Computed properties of SrPbW2Se8 (I-4)

This crystal was built from BaWO4 (I41/a) by replacing 50% of the Ba by Sr in an ordered pattern, then replacing Ba by Pb, then replacing O by Se.

How was it computed?
HSE06: hybrid DFT (VASP), gave the structure
G0W0@r2SCAN: many-body GW (VASP), at the HSE06 geometry

Computing times, on virtual CPUs of a shared Intel Xeon server
Method | k-points | One run
HSE06 (VASP) | 3×3×3 | 15 min on 16 CPUs
r2SCAN (VASP) | 4×4×4 | 4.5 min on 2 CPUs
r2SCAN+rVV10 (VASP) | 4×4×4 | 8.6 min on 1 CPU
PBE0 (VASP) | 2×2×2 | 5.6 min on 4 CPUs
G0W0@r2SCAN (VASP) | 2×2×2 | 15 min on 16 CPUs
evGW0@r2SCAN (VASP) | 2×2×2 | 18 min on 16 CPUs
One run is the wall time to compute the 12-atom cell from scratch, at fixed geometry with those k-points, plus any analysis of its bands, orbitals and charges, which differs between methods. Semilocal runs correct the energies, forces and stresses of HSE06 (VASP) for a coarse k-mesh, and a single run's time leaves them out.

The G0W0@r2SCAN k-mesh misses a band edge, which was reached by a step of 0.19 eV along the r2SCAN bands. Spin-orbit coupling is left out of the properties listed below, though the crystal holds Pb and W. The HSE06 k-mesh is coarse, which can put its gap about 0.05 eV off.

Where are the atoms?
The crystal is tetragonal (I-4). Its primitive cell in fractional coordinates:
a, b, c = 6.503, 6.503, 9.657 Å; α, β, γ = 109.68°, 109.68°, 90°
Se 0.0396 0.413 0.3434
Se 0.7087 0.8404 0.1507
Se 0.1596 0.558 0.8493
Se 0.587 0.6962 0.6566
Se 0.3038 0.9303 0.3434
Se 0.442 0.3103 0.1507
Se 0.6897 0.2913 0.8493
Se 0.0697 0.9604 0.6566
Sr 0.75 0.25 0.5
Pb 0 0 0
W 0.25 0.75 0.5
W 0.5 0.5 0

What is known of its stability?
At 0 K, the machine-learned potential PET-MAD-S 1.6 finds no imaginary vibration in a supercell of 48 atoms.

What does the calculation predict?
Property | HSE06 | G0W0@r2SCAN
Band gap (eV) | 1.24 | 1.36
Formation energy (eV/atom) | −0.524 | n/a
Volume per atom (Å³) | 29.93 | n/a
Harmonic-mean electron mass (m_e) | 1.440 | n/a

In HSE06 the gap is indirect. The self-consistent evGW0@r2SCAN in the program VASP gives a band gap of 1.44 eV. PBEsol in the program VASP disagrees on the band gap, giving 0.54 eV. Local-orbital WC in the program SIESTA disagrees on the band gap, giving 0.69 eV.